Relaxed structures: CeO2

Biaxial strain was applied to CeO2 in the (001) plane. Positive strain is tensile. The atoms and the rest of the lattice relaxed, so that the only stress is the imposed one.

CeO2 (Fm-3m), relaxed in WC (GPAW):
{"group": "Fm-3m", "cell": {"a": 5.41}, "sites": [["Ce", "4a", 0, 0, 0], ["O", "8c", 0.25, 0.25, 0.25]]}

CeO2 (Fm-3m), -1.5% biaxial strain in the (001) plane, relaxed in r2SCAN (VASP):
{"group": "I4/mmm", "cell": {"a": 3.786, "c": 5.485}, "sites": [["Ce", "2a", 0, 0, 0], ["O", "4d", 0, 0.5, 0.25]]}

CeO2 (Fm-3m), -1.5% biaxial strain in the (001) plane, relaxed in PBEsol (VASP):
{"group": "I4/mmm", "cell": {"a": 3.76, "c": 5.45}, "sites": [["Ce", "2a", 0, 0, 0], ["O", "4d", 0, 0.5, 0.25]]}

CeO2 (Fm-3m), -1.5% biaxial strain in the (001) plane, relaxed in WC (GPAW):
{"group": "I4/mmm", "cell": {"a": 3.768, "c": 5.462}, "sites": [["Ce", "2a", 0, 0, 0], ["O", "4d", 0, 0.5, 0.25]]}

CeO2 (Fm-3m), -1.5% biaxial strain in the (001) plane, relaxed in MS2 (VASP):
{"group": "I4/mmm", "cell": {"a": 3.771, "c": 5.465}, "sites": [["Ce", "2a", 0, 0, 0], ["O", "4d", 0, 0.5, 0.25]]}

CeO2 (Fm-3m), -0.75% biaxial strain in the (001) plane, relaxed in r2SCAN (VASP):
{"group": "I4/mmm", "cell": {"a": 3.814, "c": 5.459}, "sites": [["Ce", "2a", 0, 0, 0], ["O", "4d", 0, 0.5, 0.25]]}

CeO2 (Fm-3m), -0.75% biaxial strain in the (001) plane, relaxed in PBEsol (VASP):
{"group": "I4/mmm", "cell": {"a": 3.788, "c": 5.423}, "sites": [["Ce", "2a", 0, 0, 0], ["O", "4d", 0, 0.5, 0.25]]}

CeO2 (Fm-3m), -0.75% biaxial strain in the (001) plane, relaxed in WC (GPAW):
{"group": "I4/mmm", "cell": {"a": 3.797, "c": 5.435}, "sites": [["Ce", "2a", 0, 0, 0], ["O", "4d", 0, 0.5, 0.25]]}

CeO2 (Fm-3m), -0.75% biaxial strain in the (001) plane, relaxed in MS2 (VASP):
{"group": "I4/mmm", "cell": {"a": 3.8, "c": 5.439}, "sites": [["Ce", "2a", 0, 0, 0], ["O", "4d", 0, 0.5, 0.25]]}

CeO2 (Fm-3m), +0.75% biaxial strain in the (001) plane, relaxed in WC (GPAW):
{"group": "I4/mmm", "cell": {"a": 3.854, "c": 5.385}, "sites": [["Ce", "2a", 0, 0, 0], ["O", "4d", 0, 0.5, 0.25]]}

CeO2 (Fm-3m), +0.75% biaxial strain in the (001) plane, relaxed in MS2 (VASP):
{"group": "I4/mmm", "cell": {"a": 3.857, "c": 5.39}, "sites": [["Ce", "2a", 0, 0, 0], ["O", "4d", 0, 0.5, 0.25]]}

CeO2 (Fm-3m), +1.5% biaxial strain in the (001) plane, relaxed in WC (GPAW):
{"group": "I4/mmm", "cell": {"a": 3.883, "c": 5.361}, "sites": [["Ce", "2a", 0, 0, 0], ["O", "4d", 0, 0.5, 0.25]]}

CeO2 (Fm-3m), +1.5% biaxial strain in the (001) plane, relaxed in MS2 (VASP):
{"group": "I4/mmm", "cell": {"a": 3.886, "c": 5.368}, "sites": [["Ce", "2a", 0, 0, 0], ["O", "4d", 0, 0.5, 0.25]]}

CeO2 (Fm-3m), +1.5% biaxial strain in the (001) plane, other dimensions held, relaxed in r2SCAN (VASP):
{"group": "I4/mmm", "cell": {"a": 3.901, "c": 5.435}, "sites": [["Ce", "2a", 0, 0, 0], ["O", "4d", 0, 0.5, 0.25]]}

CeO2 (Fm-3m), +1.5% biaxial strain in the (001) plane, other dimensions held, relaxed in PBEsol (VASP):
{"group": "I4/mmm", "cell": {"a": 3.874, "c": 5.398}, "sites": [["Ce", "2a", 0, 0, 0], ["O", "4d", 0, 0.5, 0.25]]}

CeO2 (Fm-3m), +1.5% biaxial strain in the (001) plane, other dimensions held, relaxed in WC (GPAW):
{"group": "I4/mmm", "cell": {"a": 3.883, "c": 5.41}, "sites": [["Ce", "2a", 0, 0, 0], ["O", "4d", 0, 0.5, 0.25]]}

CeO2 (Fm-3m), +1.5% biaxial strain in the (001) plane, other dimensions held, relaxed in MS2 (VASP):
{"group": "I4/mmm", "cell": {"a": 3.886, "c": 5.414}, "sites": [["Ce", "2a", 0, 0, 0], ["O", "4d", 0, 0.5, 0.25]]}
